ScTaP2 (P3m1)

ScTaP2 was built from ScTaP2 (P-6m2; itself made from HfAs by substitution) by rearranging the Sc and Ta atoms into a pattern of space group P3m1.

Method
VASP relaxed the cell in PBEsol, with PBE PAW potentials (P, Sc_sv, Ta_pv), a 450 eV cutoff, Gaussian smearing of 0.1 eV. A copy was also relaxed with the machine-learned potential PET-MAD-S 1.6.

Computing times, on virtual CPUs of a shared server
Method | k-points | One run
PBEsol (VASP) | 10×10×1 | 3.2 min on 6 CPUs
PET-MAD-S 1.6 | n/a | under 1 s on 1 CPU
One run is the wall time to compute the 16-atom cell from scratch, at fixed geometry with those k-points, plus any analysis of its bands, orbitals and charges, which differs between methods.

A machine-learned potential finds that this structure, once disturbed, distorts and gains at least 20 meV per atom. The density of states is a broadened average over interpolated bands, and can be 20% or more from the value at the Fermi level itself. The formation energy's elemental references include orthorhombic P.

Structure
The crystal is trigonal (P3m1). Its primitive cell in POSCAR format:
ScTaP2
1.0
3.5832 0 0
-1.7916 3.1032 0
0 0 24.2474
P Sc Ta
8 4 4
Direct
0.3333 0.6667 0.9952
0.3333 0.6667 0.4948
0 0 0.2447
0 0 0.7589
0.6667 0.3333 0.1246
0.6667 0.3333 0.6271
0.6667 0.3333 0.3746
0.6667 0.3333 0.8769
0 0 0.0651
0 0 0.5657
0.3333 0.6667 0.3151
0.3333 0.6667 0.6893
0 0 0.4322
0 0 0.9304
0.3333 0.6667 0.824
0.3333 0.6667 0.1815

Properties
Formation energy (eV/atom): PBEsol gives −1.135, PET-MAD-S 1.6 gives −1.191
Volume per atom (Å³): PBEsol gives 16.85, PET-MAD-S 1.6 gives 17.40
Bulk modulus (GPa): PET-MAD-S 1.6 gives 129
Density of states within 0.4 eV of E_F (states/eV per atom): PBEsol gives 0.33

It has no band gap in PBEsol, and the states at the Fermi level are mainly Ta d and Sc d.

Stability
At 0 K, PET-MAD-S 1.6 finds it unstable, with imaginary vibration in a supercell of 64 atoms (down to 92i cm⁻¹). In PBEsol another ordering, of space group P-6m2, lies 14 meV/atom lower.